Relaxed structures: MoPt2

A uniaxial stress strained MoPt2 along [010]. Positive strain is tensile. The atoms and the rest of the lattice relaxed, so that the only stress is the imposed one.

MoPt2 (Immm), relaxed in AM05 (VASP):
{"group": "Immm", "cell": {"a": 2.738, "b": 3.922, "c": 8.238}, "sites": [["Mo", "2a", 0, 0, 0], ["Pt", "4i", 0, 0, 0.3365]]}

MoPt2 (Immm), relaxed in r2SCAN+SOC (our DFT code):
{"group": "Immm", "cell": {"a": 2.758, "b": 3.953, "c": 8.303}, "sites": [["Mo", "2a", 0, 0, 0], ["Pt", "4i", 0, 0, 0.3365]]}

MoPt2 (Immm), relaxed in OFR2 (VASP):
{"group": "Immm", "cell": {"a": 2.751, "b": 3.94, "c": 8.277}, "sites": [["Mo", "2a", 0, 0, 0], ["Pt", "4i", 0, 0, 0.3366]]}

MoPt2 (Immm), relaxed in HSEsol+SOC (our DFT code):
{"group": "Immm", "cell": {"a": 2.723, "b": 3.919, "c": 8.203}, "sites": [["Mo", "2a", 0, 0, 0], ["Pt", "4i", 0, 0, 0.3366]]}

MoPt2 (Immm), relaxed in optB88-vdW (CP2K):
{"group": "Immm", "cell": {"a": 2.784, "b": 3.983, "c": 8.375}, "sites": [["Mo", "2a", 0, 0, 0], ["Pt", "4i", 0, 0, 0.3366]]}

MoPt2 (Immm), -1% uniaxial strain along [010], relaxed in r2SCAN (our DFT code):
{"group": "Immm", "cell": {"a": 2.771, "b": 3.916, "c": 8.332}, "sites": [["Mo", "2a", 0, 0, 0], ["Pt", "4i", 0, 0, 0.3368]]}

MoPt2 (Immm), -1% uniaxial strain along [010], relaxed in PBEsol (our DFT code):
{"group": "Immm", "cell": {"a": 2.758, "b": 3.893, "c": 8.288}, "sites": [["Mo", "2a", 0, 0, 0], ["Pt", "4i", 0, 0, 0.3367]]}

MoPt2 (Immm), -1% uniaxial strain along [010], relaxed in r2SCAN+SOC (our DFT code):
{"group": "Immm", "cell": {"a": 2.769, "b": 3.914, "c": 8.33}, "sites": [["Mo", "2a", 0, 0, 0], ["Pt", "4i", 0, 0, 0.3367]]}

MoPt2 (Immm), -1% uniaxial strain along [010], relaxed in OFR2 (VASP):
{"group": "Immm", "cell": {"a": 2.763, "b": 3.9, "c": 8.304}, "sites": [["Mo", "2a", 0, 0, 0], ["Pt", "4i", 0, 0, 0.3368]]}

MoPt2 (Immm), -1% uniaxial strain along [010], relaxed in HSE06 (our DFT code):
{"group": "Immm", "cell": {"a": 2.756, "b": 3.902, "c": 8.286}, "sites": [["Mo", "2a", 0, 0, 0], ["Pt", "4i", 0, 0, 0.3371]]}

MoPt2 (Immm), -1% uniaxial strain along [010], relaxed in HSEsol+SOC (our DFT code):
{"group": "Immm", "cell": {"a": 2.735, "b": 3.878, "c": 8.23}, "sites": [["Mo", "2a", 0, 0, 0], ["Pt", "4i", 0, 0, 0.3369]]}

MoPt2 (Immm), -2% uniaxial strain along [010], relaxed in r2SCAN (our DFT code):
{"group": "Immm", "cell": {"a": 2.784, "b": 3.876, "c": 8.36}, "sites": [["Mo", "2a", 0, 0, 0], ["Pt", "4i", 0, 0, 0.3371]]}

MoPt2 (Immm), -2% uniaxial strain along [010], relaxed in PBEsol (our DFT code):
{"group": "Immm", "cell": {"a": 2.77, "b": 3.853, "c": 8.315}, "sites": [["Mo", "2a", 0, 0, 0], ["Pt", "4i", 0, 0, 0.3369]]}

MoPt2 (Immm), -2% uniaxial strain along [010], relaxed in r2SCAN+SOC (our DFT code):
{"group": "Immm", "cell": {"a": 2.781, "b": 3.874, "c": 8.358}, "sites": [["Mo", "2a", 0, 0, 0], ["Pt", "4i", 0, 0, 0.3369]]}

MoPt2 (Immm), -2% uniaxial strain along [010], relaxed in OFR2 (VASP):
{"group": "Immm", "cell": {"a": 2.776, "b": 3.861, "c": 8.331}, "sites": [["Mo", "2a", 0, 0, 0], ["Pt", "4i", 0, 0, 0.337]]}

MoPt2 (Immm), -2% uniaxial strain along [010], relaxed in HSE06 (our DFT code):
{"group": "Immm", "cell": {"a": 2.768, "b": 3.863, "c": 8.313}, "sites": [["Mo", "2a", 0, 0, 0], ["Pt", "4i", 0, 0, 0.3373]]}

MoPt2 (Immm), -2% uniaxial strain along [010], relaxed in HSEsol+SOC (our DFT code):
{"group": "Immm", "cell": {"a": 2.748, "b": 3.839, "c": 8.256}, "sites": [["Mo", "2a", 0, 0, 0], ["Pt", "4i", 0, 0, 0.337]]}

MoPt2 (Immm), -3% uniaxial strain along [010], relaxed in r2SCAN (our DFT code):
{"group": "Immm", "cell": {"a": 2.798, "b": 3.837, "c": 8.388}, "sites": [["Mo", "2a", 0, 0, 0], ["Pt", "4i", 0, 0, 0.3372]]}

MoPt2 (Immm), -3% uniaxial strain along [010], relaxed in PBEsol (our DFT code):
{"group": "Immm", "cell": {"a": 2.784, "b": 3.814, "c": 8.342}, "sites": [["Mo", "2a", 0, 0, 0], ["Pt", "4i", 0, 0, 0.3371]]}

MoPt2 (Immm), -3% uniaxial strain along [010], relaxed in AM05 (VASP):
{"group": "Immm", "cell": {"a": 2.776, "b": 3.803, "c": 8.319}, "sites": [["Mo", "2a", 0, 0, 0], ["Pt", "4i", 0, 0, 0.3371]]}

MoPt2 (Immm), -3% uniaxial strain along [010], relaxed in r2SCAN+SOC (our DFT code):
{"group": "Immm", "cell": {"a": 2.795, "b": 3.835, "c": 8.386}, "sites": [["Mo", "2a", 0, 0, 0], ["Pt", "4i", 0, 0, 0.3371]]}

MoPt2 (Immm), -3% uniaxial strain along [010], relaxed in OFR2 (VASP):
{"group": "Immm", "cell": {"a": 2.79, "b": 3.821, "c": 8.358}, "sites": [["Mo", "2a", 0, 0, 0], ["Pt", "4i", 0, 0, 0.3372]]}

MoPt2 (Immm), -3% uniaxial strain along [010], relaxed in HSE06 (our DFT code):
{"group": "Immm", "cell": {"a": 2.782, "b": 3.823, "c": 8.341}, "sites": [["Mo", "2a", 0, 0, 0], ["Pt", "4i", 0, 0, 0.3375]]}

MoPt2 (Immm), -3% uniaxial strain along [010], relaxed in HSEsol+SOC (our DFT code):
{"group": "Immm", "cell": {"a": 2.761, "b": 3.8, "c": 8.283}, "sites": [["Mo", "2a", 0, 0, 0], ["Pt", "4i", 0, 0, 0.3372]]}

MoPt2 (Immm), -3% uniaxial strain along [010], relaxed in optB88-vdW (CP2K):
{"group": "Immm", "cell": {"a": 2.823, "b": 3.864, "c": 8.456}, "sites": [["Mo", "2a", 0, 0, 0], ["Pt", "4i", 0, 0, 0.3372]]}

MoPt2 (Immm), -3% uniaxial strain along [010], other dimensions held, relaxed in r2SCAN (our DFT code):
{"group": "Immm", "cell": {"a": 2.76, "b": 3.837, "c": 8.305}, "sites": [["Mo", "2a", 0, 0, 0], ["Pt", "4i", 0, 0, 0.3369]]}

MoPt2 (Immm), -3% uniaxial strain along [010], other dimensions held, relaxed in PBEsol (our DFT code):
{"group": "Immm", "cell": {"a": 2.746, "b": 3.814, "c": 8.261}, "sites": [["Mo", "2a", 0, 0, 0], ["Pt", "4i", 0, 0, 0.3368]]}

MoPt2 (Immm), -3% uniaxial strain along [010], other dimensions held, relaxed in r2SCAN+SOC (our DFT code):
{"group": "Immm", "cell": {"a": 2.758, "b": 3.835, "c": 8.303}, "sites": [["Mo", "2a", 0, 0, 0], ["Pt", "4i", 0, 0, 0.3367]]}

MoPt2 (Immm), -3% uniaxial strain along [010], other dimensions held, relaxed in OFR2 (VASP):
{"group": "Immm", "cell": {"a": 2.751, "b": 3.821, "c": 8.277}, "sites": [["Mo", "2a", 0, 0, 0], ["Pt", "4i", 0, 0, 0.3368]]}

MoPt2 (Immm), -3% uniaxial strain along [010], other dimensions held, relaxed in HSE06 (our DFT code):
{"group": "Immm", "cell": {"a": 2.745, "b": 3.823, "c": 8.259}, "sites": [["Mo", "2a", 0, 0, 0], ["Pt", "4i", 0, 0, 0.3372]]}

MoPt2 (Immm), -3% uniaxial strain along [010], other dimensions held, relaxed in HSEsol+SOC (our DFT code):
{"group": "Immm", "cell": {"a": 2.724, "b": 3.8, "c": 8.204}, "sites": [["Mo", "2a", 0, 0, 0], ["Pt", "4i", 0, 0, 0.3369]]}
